Relaxed structures: TaC

In TaC, one Ta atom in 16 was replaced by Cu or Pt. All runs used one cell of 32 atoms, in which the atoms and the lattice relaxed.

Cu substituting for Ta in TaC (Fm-3m), 1 in 16, relaxed in r2SCAN:
{"group": "Fmm2", "cell": {"a": 8.903, "b": 12.622, "c": 12.643}, "sites": [["C", "8b", 0.25, 0.25, 0.2487], ["C", "8b", 0.25, 0.25, 0.4989], ["C", "8c", 0, 0.1253, 0.3737], ["C", "8c", 0, 0.1256, 0.6244], ["C", "8c", 0, 0.127, 0.8713], ["C", "8c", 0, 0.1288, 0.1266], ["C", "8d", 0.2493, 0, 0.9982], ["C", "8d", 0.2496, 0, 0.2486], ["Cu", "4a", 0, 0, 0.0326], ["Ta", "4a", 0, 0, 0.2502], ["Ta", "4a", 0, 0, 0.5], ["Ta", "4a", 0, 0, 0.7522], ["Ta", "8c", 0, 0.2483, 0.9977], ["Ta", "8c", 0, 0.249, 0.2487], ["Ta", "16e", 0.2478, 0.1225, 0.8762], ["Ta", "16e", 0.2496, 0.1231, 0.6214]]}

Cu substituting for Ta in TaC (Fm-3m), 1 in 16, relaxed in PBEsol:
{"group": "Fmm2", "cell": {"a": 8.86, "b": 12.551, "c": 12.573}, "sites": [["C", "8b", 0.25, 0.25, 0.2487], ["C", "8b", 0.25, 0.25, 0.4989], ["C", "8c", 0, 0.1251, 0.374], ["C", "8c", 0, 0.1254, 0.6243], ["C", "8c", 0, 0.1261, 0.8721], ["C", "8c", 0, 0.1283, 0.1264], ["C", "8d", 0.2488, 0, 0.9982], ["C", "8d", 0.2496, 0, 0.2485], ["Cu", "4a", 0, 0, 0.031], ["Ta", "4a", 0, 0, 0.2501], ["Ta", "4a", 0, 0, 0.4998], ["Ta", "4a", 0, 0, 0.7514], ["Ta", "8c", 0, 0.2487, 0.998], ["Ta", "8c", 0, 0.2493, 0.2491], ["Ta", "16e", 0.2481, 0.1232, 0.8756], ["Ta", "16e", 0.2499, 0.1237, 0.122]]}

Cu substituting for Ta in TaC (Fm-3m), 1 in 16, relaxed in r2SCAN+SOC:
{"group": "Fmm2", "cell": {"a": 8.898, "b": 12.617, "c": 12.638}, "sites": [["C", "8b", 0.25, 0.25, 0.2487], ["C", "8b", 0.25, 0.25, 0.4989], ["C", "8c", 0, 0.1254, 0.3737], ["C", "8c", 0, 0.1256, 0.6244], ["C", "8c", 0, 0.127, 0.8712], ["C", "8c", 0, 0.1289, 0.1267], ["C", "8d", 0.2492, 0, 0.9982], ["C", "8d", 0.2495, 0, 0.2485], ["Cu", "4a", 0, 0, 0.0328], ["Ta", "4a", 0, 0, 0.2504], ["Ta", "4a", 0, 0, 0.5], ["Ta", "4a", 0, 0, 0.7522], ["Ta", "8c", 0, 0.2484, 0.9976], ["Ta", "8c", 0, 0.249, 0.2487], ["Ta", "16e", 0.2478, 0.1225, 0.8762], ["Ta", "16e", 0.2496, 0.1231, 0.6214]]}

Cu substituting for Ta in TaC (Fm-3m), 1 in 16, relaxed in HSE06:
{"group": "Fmm2", "cell": {"a": 8.882, "b": 12.587, "c": 12.603}, "sites": [["C", "8b", 0.25, 0.25, 0.2489], ["C", "8b", 0.25, 0.25, 0.4991], ["C", "8c", 0, 0.1254, 0.3738], ["C", "8c", 0, 0.1256, 0.6245], ["C", "8c", 0, 0.1269, 0.8715], ["C", "8c", 0, 0.1289, 0.1271], ["C", "8d", 0.2495, 0, 0.2487], ["C", "8d", 0.2495, 0, 0.4984], ["Cu", "4a", 0, 0, 0.0287], ["Ta", "4a", 0, 0, 0.2494], ["Ta", "4a", 0, 0, 0.4998], ["Ta", "4a", 0, 0, 0.752], ["Ta", "8c", 0, 0.2481, 0.9982], ["Ta", "8c", 0, 0.2494, 0.249], ["Ta", "16e", 0.2482, 0.1226, 0.8762], ["Ta", "16e", 0.2495, 0.1231, 0.6216]]}

Pt substituting for Ta in TaC (Fm-3m), 1 in 16, relaxed in r2SCAN:
{"group": "Im-3m", "cell": {"a": 8.933}, "sites": [["C", "8c", 0.25, 0.25, 0.25], ["C", "12d", 0, 0.25, 0.5], ["C", "12e", 0, 0, 0.2516], ["Pt", "2a", 0, 0, 0], ["Ta", "6b", 0, 0, 0.5], ["Ta", "24h", 0, 0.2532, 0.2532]]}

Pt substituting for Ta in TaC (Fm-3m), 1 in 16, relaxed in PBEsol:
{"group": "Im-3m", "cell": {"a": 8.886}, "sites": [["C", "8c", 0.25, 0.25, 0.25], ["C", "12d", 0, 0.25, 0.5], ["C", "12e", 0, 0, 0.2504], ["Pt", "2a", 0, 0, 0], ["Ta", "6b", 0, 0, 0.5], ["Ta", "24h", 0, 0.253, 0.253]]}

Pt substituting for Ta in TaC (Fm-3m), 1 in 16, relaxed in r2SCAN+SOC:
{"group": "Im-3m", "cell": {"a": 8.929}, "sites": [["C", "8c", 0.25, 0.25, 0.25], ["C", "12d", 0, 0.25, 0.5], ["C", "12e", 0, 0, 0.251], ["Pt", "2a", 0, 0, 0], ["Ta", "6b", 0, 0, 0.5], ["Ta", "24h", 0, 0.2534, 0.2534]]}

Pt substituting for Ta in TaC (Fm-3m), 1 in 16, relaxed in HSE06:
{"group": "Im-3m", "cell": {"a": 8.903}, "sites": [["C", "8c", 0.25, 0.25, 0.25], ["C", "12d", 0, 0.25, 0.5], ["C", "12e", 0, 0, 0.2495], ["Pt", "2a", 0, 0, 0], ["Ta", "6b", 0, 0, 0.5], ["Ta", "24h", 0, 0.2538, 0.2538]]}
